AgNbS3 (R3c)

This crystal was built from LiNbS3 (R3c; itself made from NaNbO3 by substitution) by replacing Li by Ag.

How was it computed?
We optimised the atoms and lattice with plane-wave PBEsol in our DFT code, keeping the symmetry. We then ran the hybrid HSE06@PBE (GPAW) on the result. For comparison we relaxed it with the machine-learned potential MACE-MPA-0+D3(BJ).

Computing times, on virtual CPUs of a shared Intel Xeon (Granite Rapids) server
Method | k-points | One run
PBEsol (our DFT code) | 5×5×5 | 58 s on 1 CPU
r2SCAN (our DFT code) | 5×5×5 | 53 s on 1 CPU
HSE06@PBE (GPAW) | 3×3×3 | not given
MACE-MPA-0+D3(BJ) | n/a | under 1 s on 1 CPU
One run is the wall time to compute the 10-atom cell from scratch, at fixed geometry with those k-points, plus any analysis of its bands, orbitals and charges, which differs between methods.

A machine-learned potential finds that this structure, once disturbed, distorts and gains at least 19 meV per atom. The HSE06@PBE k-mesh misses a band edge, which was reached by a step of 0.24 eV along the PBEsol bands. The formation energy's elemental references include the S8 molecule.

Where are the atoms?
data_AgNbS3
_symmetry_space_group_name_H-M 'R3c'
_symmetry_Int_Tables_number 161
_cell_length_a 6.339
_cell_length_b 6.339
_cell_length_c 16.921
_cell_angle_alpha 90
_cell_angle_beta 90
_cell_angle_gamma 120
loop_
_atom_site_label
_atom_site_fract_x
_atom_site_fract_y
_atom_site_fract_z
Ag1 0 0 0.2997
S1 0.0367 0.3368 0.0738
Nb1 0 0 0.0073

What is known of its stability?
At 0 K, PBEsol finds no imaginary vibration at the zone centre, though MACE-MPA-0+D3(BJ) finds it unstable, with imaginary vibration at the zone centre (down to 40i cm⁻¹).

What does the calculation predict?
Property | Method and value
Band gap (eV) | PBEsol gives 0.23, HSE06@PBE gives 1.09
Formation energy (eV/atom) | PBEsol gives −0.550, MACE-MPA-0+D3(BJ) gives −0.563
Volume per atom (Å³) | PBEsol gives 19.63, MACE-MPA-0+D3(BJ) gives 19.74
Highest TO phonon at Γ (cm⁻¹) | PBEsol gives 431, MACE-MPA-0+D3(BJ) gives 390